Relaxed structures: Hf3TaRu2

One point defect at a time was put into Hf3TaRu2: Hf vacancy (8-fold site); Ta vacancy; Ru-on-Ta antisite. The perfect cell has 24 atoms. Its lattice was held, and the atoms relaxed.

Hf3TaRu2 (P4/mmm), relaxed in PBEsol:
{"group": "P4/mmm", "cell": {"a": 3.205, "c": 10.195}, "sites": [["Hf", "1a", 0, 0, 0], ["Hf", "2g", 0, 0, 0.3152], ["Ru", "2h", 0.5, 0.5, 0.1569], ["Ta", "1d", 0.5, 0.5, 0.5]]}

A neutral Hf vacancy (8-fold site) in Hf3TaRu2 (P4/mmm), 24-atom cell, relaxed in PBEsol:
{"group": "I4/mmm", "cell": {"a": 6.411, "c": 20.39}, "sites": [["Hf", "2b", 0, 0, 0.5], ["Hf", "4c", 0, 0.5, 0], ["Hf", "4e", 0, 0, 0.1493], ["Hf", "4e", 0, 0, 0.3451], ["Hf", "8g", 0, 0.5, 0.1551], ["Ru", "16m", 0.2472, 0.2472, 0.4212], ["Ta", "8f", 0.25, 0.25, 0.25]]}

A neutral Ta vacancy in Hf3TaRu2 (P4/mmm), 24-atom cell, relaxed in PBEsol:
{"group": "I4/mmm", "cell": {"a": 6.411, "c": 20.39}, "sites": [["Hf", "8f", 0.25, 0.25, 0.25], ["Hf", "16m", 0.2473, 0.2473, 0.4094], ["Ru", "4e", 0, 0, 0.1685], ["Ru", "4e", 0, 0, 0.3272], ["Ru", "8g", 0, 0.5, 0.1707], ["Ta", "2a", 0, 0, 0], ["Ta", "4c", 0, 0.5, 0]]}

A neutral Ru-on-Ta antisite in Hf3TaRu2 (P4/mmm), 24-atom cell, relaxed in PBEsol:
{"group": "Fmm2", "cell": {"a": 9.066, "b": 20.39, "c": 9.066}, "sites": [["Hf", "8b", 0.25, 0.25, 0.4987], ["Hf", "8c", 0, 0.0897, 0.2455], ["Hf", "8c", 0, 0.0897, 0.752], ["Hf", "8c", 0, 0.25, 0.2487], ["Hf", "16e", 0.2467, 0.0897, 0.9987], ["Ru", "4a", 0, 0, 0.9988], ["Ru", "8c", 0, 0.1698, 0.4987], ["Ru", "8c", 0, 0.1718, 0.9987], ["Ru", "16e", 0.25, 0.1701, 0.2487], ["Ta", "4a", 0, 0, 0.4988], ["Ta", "8d", 0.25, 0, 0.7487]]}
